Relaxed structures: Mo2RhPt

One point defect at a time was put into Mo2RhPt: Mo vacancy; Rh-on-Mo antisite; Mo-on-Pt antisite. The perfect cell has 32 atoms. Its lattice was held, and the atoms relaxed.

A neutral Mo vacancy in Mo2RhPt (P4/mmm), 32-atom cell, relaxed in r2SCAN:
{"group": "Fmmm", "cell": {"a": 8.051, "b": 15.341, "c": 15.341}, "sites": [["Mo", "4a", 0, 0, 0], ["Mo", "8c", 0, 0.25, 0.25], ["Mo", "8h", 0, 0.249, 0.5], ["Mo", "8i", 0, 0, 0.2495], ["Mo", "16m", 0, 0.1228, 0.3773], ["Mo", "16m", 0, 0.1254, 0.1253], ["Pt", "16k", 0.25, 0.1255, 0.25], ["Pt", "16o", 0.2492, 0.1252, 0], ["Rh", "16j", 0.25, 0.25, 0.1254], ["Rh", "16n", 0.2465, 0, 0.1254]]}

A neutral Mo vacancy in Mo2RhPt (P4/mmm), 32-atom cell, relaxed in PBEsol:
{"group": "Fmmm", "cell": {"a": 7.997, "b": 15.268, "c": 15.268}, "sites": [["Mo", "4a", 0, 0, 0], ["Mo", "8c", 0, 0.25, 0.25], ["Mo", "8h", 0, 0.2492, 0.5], ["Mo", "8i", 0, 0, 0.2498], ["Mo", "16m", 0, 0.1225, 0.3774], ["Mo", "16m", 0, 0.1253, 0.1252], ["Pt", "16k", 0.25, 0.1255, 0.25], ["Pt", "16o", 0.2488, 0.1252, 0], ["Rh", "16j", 0.25, 0.25, 0.1254], ["Rh", "16n", 0.2465, 0, 0.1254]]}

A neutral Rh-on-Mo antisite in Mo2RhPt (P4/mmm), 32-atom cell, relaxed in r2SCAN:
{"group": "Fmmm", "cell": {"a": 8.051, "b": 15.341, "c": 15.341}, "sites": [["Mo", "4a", 0, 0, 0], ["Mo", "8c", 0, 0.25, 0.25], ["Mo", "8h", 0, 0.249, 0], ["Mo", "8i", 0, 0, 0.2481], ["Mo", "16m", 0, 0.125, 0.1255], ["Mo", "16m", 0, 0.1255, 0.3752], ["Pt", "16k", 0.25, 0.1253, 0.25], ["Pt", "16o", 0.2496, 0.1248, 0], ["Rh", "4b", 0, 0, 0.5], ["Rh", "16j", 0.25, 0.25, 0.1252], ["Rh", "16n", 0.2479, 0, 0.1252]]}

A neutral Rh-on-Mo antisite in Mo2RhPt (P4/mmm), 32-atom cell, relaxed in PBEsol:
{"group": "Fmmm", "cell": {"a": 7.997, "b": 15.268, "c": 15.268}, "sites": [["Mo", "4a", 0, 0, 0], ["Mo", "8c", 0, 0.25, 0.25], ["Mo", "8h", 0, 0.2489, 0], ["Mo", "8i", 0, 0, 0.2486], ["Mo", "16m", 0, 0.125, 0.1253], ["Mo", "16m", 0, 0.1254, 0.375], ["Pt", "16k", 0.25, 0.1252, 0.25], ["Pt", "16o", 0.2497, 0.1249, 0], ["Rh", "4b", 0, 0, 0.5], ["Rh", "16j", 0.25, 0.25, 0.1252], ["Rh", "16n", 0.2485, 0, 0.1252]]}

A neutral Mo-on-Pt antisite in Mo2RhPt (P4/mmm), 32-atom cell, relaxed in r2SCAN:
{"group": "I4/mmm", "cell": {"a": 10.848, "c": 8.051}, "sites": [["Mo", "2a", 0, 0, 0], ["Mo", "16k", 0.1238, 0.3762, 0.25], ["Mo", "16m", 0.1232, 0.1232, 0.2485], ["Pt", "2b", 0, 0, 0.5], ["Pt", "4c", 0, 0.5, 0], ["Pt", "8h", 0.25, 0.25, 0.5], ["Rh", "8i", 0, 0.2531, 0], ["Rh", "8j", 0, 0.2516, 0.5]]}

A neutral Mo-on-Pt antisite in Mo2RhPt (P4/mmm), 32-atom cell, relaxed in PBEsol:
{"group": "I4/mmm", "cell": {"a": 10.796, "c": 7.997}, "sites": [["Mo", "2a", 0, 0, 0], ["Mo", "16k", 0.1242, 0.3758, 0.25], ["Mo", "16m", 0.1237, 0.1237, 0.2488], ["Pt", "2b", 0, 0, 0.5], ["Pt", "4c", 0, 0.5, 0], ["Pt", "8h", 0.25, 0.25, 0.5], ["Rh", "8i", 0, 0.2527, 0], ["Rh", "8j", 0, 0.2514, 0.5]]}
